Magnetic moments of Tm6Co2Sn (Immm)

The starting structure is Materials Project mp-1208052.

Method
VASP relaxed the atoms and the lattice in PBE, with PBE PAW potentials (Co, Sn_d, Tm_3), a 520 eV cutoff, Gaussian smearing of 0.1 eV and 4×4×4 k-points along the computed cell's own vectors. The spins are collinear and spin–orbit coupling is left out, so no moment has an orbital part. An atom's moment is the part within a sphere round it, so the atoms' moments needn't add up to the cell's.

Computing times, on virtual CPUs of a shared Intel Xeon server
Method | k-points | Work | Runs | Total CPU time
PBE (VASP) | 4×4×4 | 1 cell of 18 atoms, relaxed | 6 | 6.8 h
A total includes any relaxation, mostly from another method's geometry, and further runs for band edges, spin states, other properties or references, whose cells and meshes can differ.

The 4f electrons of Tm are frozen in the core, as in Tm³⁺, so no computed moment includes theirs. By Hund's rules the free ion has 7 μB, from spin and orbit together, and a crystal's field can lower that. The PBE formation energy is against the pure elements, each relaxed by the same method, and has no fitted corrections. In a test on known compounds, such values lay typically 0.05 eV per atom from measured enthalpies, and over 0.18 in one case of ten. It doesn't show whether the crystal is stable against other compounds.

Results
Net spin moment of the 18-atom cell, without the 4f electrons of Tm: PBE gives 0.00 μB
Formation energy: PBE gives −0.365 eV/atom
Volume: PBE gives 24.00 Å³ per atom

In PBE the state given has no atom with a moment of 0.1 μB or more, and no gap or one of under 0.1 eV. Its spins started with sizes of 2.5 μB on Co. The crystal was first relaxed from a start with parallel spins, and two other patterns of signs were then tried at that geometry. Both ended with much the same moments as the first. An order that wasn't tried may lie lower. The relaxation kept the symmetry of the atoms and their starting spins. Any distortions of under 0.02 Å were then averaged out.

Structure
The crystal is orthorhombic, Immm (No. 71), with a = 9.272 Å, b = 9.501 Å, c = 9.808 Å. These and the sites are of the conventional cell, and the computed one has 18 atoms.

Element | Site | Position | Spin moment in PBE, without the 4f electrons of Tm (μB)
Co | 4g | 0, 0.3424, 0 | 0.00
Co | 4j | 1/2, 0, 0.1146 | 0.00
Sn | 2c | 0, 0, 1/2 | 0.00
Sn | 2a | 0, 0, 0 | 0.00
Tm | 8l | 0, 0.2091, 0.2372 | 0.00
Tm | 8n | 0.2841, 0.1837, 0 | 0.00
Tm | 8m | 0.3126, 0, 0.3251 | 0.00